Relaxed structures: SiP

Sheets with different numbers of layers were taken from layered SiP, stacked as in the bulk. Each sheet stands free in vacuum, and its atoms and in-plane lattice relaxed.

A sheet of SiP (C2/m), 1 layer, relaxed in rVV10:
12
Lattice="10.4768 -0.0062 0 -0.6009 3.5033 0 0 0 17.7055" pbc="T T F"
P 7.798 1.337 6.494
P 4.327 2.545 7.138
P 0.789 0.135 7.193
Si 6.54 2.925 7.562
Si 9.661 1.657 7.78
Si 4.25 0.729 8.55
Si 2.008 0.344 9.156
Si 6.474 2.914 9.925
Si 9.594 1.646 10.143
P 5.469 0.938 10.512
P 1.33 2.031 10.567
P 8.336 3.233 11.212

A sheet of SiP (C2/m), 2 layers, relaxed in rVV10:
24
Lattice="10.5092 -0.0045 0 -0.6022 3.5107 0 0 0 24.4782" pbc="T T F"
P 7.805 1.339 6.483
P 4.324 2.549 7.131
P 0.773 0.133 7.183
Si 6.541 2.929 7.546
Si 9.674 1.659 7.767
Si 4.246 0.728 8.541
Si 1.998 0.343 9.145
Si 6.486 2.92 9.905
Si 9.602 1.647 10.127
P 5.485 0.941 10.493
P 1.307 2.031 10.552
P 8.345 3.238 11.194
P 3.608 2.426 13.284
P 0.739 0.127 13.926
P 7.07 1.213 13.985
Si 2.954 0.507 14.351
Si 5.467 2.745 14.573
Si 0.048 1.815 15.334
Si 8.309 1.425 15.937
Si 2.881 0.494 16.711
Si 5.412 2.735 16.932
P 1.273 2.025 17.295
P 7.629 3.116 17.347
P 4.75 0.815 17.995

A sheet of SiP (C2/m), 3 layers, relaxed in rVV10:
36
Lattice="10.5194 -0.0041 0 -0.6026 3.5135 0 0 0 31.2509" pbc="T T F"
P 7.806 1.339 6.46
P 4.323 2.55 7.108
P 0.766 0.131 7.159
Si 6.541 2.93 7.521
Si 9.677 1.66 7.742
Si 4.244 0.728 8.517
Si 1.994 0.342 9.12
Si 6.486 2.921 9.881
Si 9.605 1.647 10.102
P 5.486 0.941 10.468
P 1.301 2.032 10.527
P 8.348 3.24 11.168
P 3.595 2.425 13.27
P 0.72 0.124 13.915
P 7.061 1.211 13.977
Si 2.938 0.504 14.332
Si 5.456 2.744 14.56
Si 0.031 1.814 15.322
Si 8.301 1.424 15.929
Si 2.876 0.493 16.69
Si 5.394 2.734 16.919
P 1.271 2.026 17.274
P 7.612 3.114 17.336
P 4.736 0.812 17.981
P 9.901 3.507 20.083
P 7.031 1.206 20.724
P 2.846 2.297 20.783
Si 9.247 1.586 21.149
Si 1.846 0.317 21.37
Si 6.338 2.896 22.131
Si 4.088 2.51 22.734
Si 9.174 1.574 23.509
Si 1.791 0.307 23.73
P 4.009 0.688 24.143
P 7.566 3.106 24.092
P 0.526 1.899 24.791
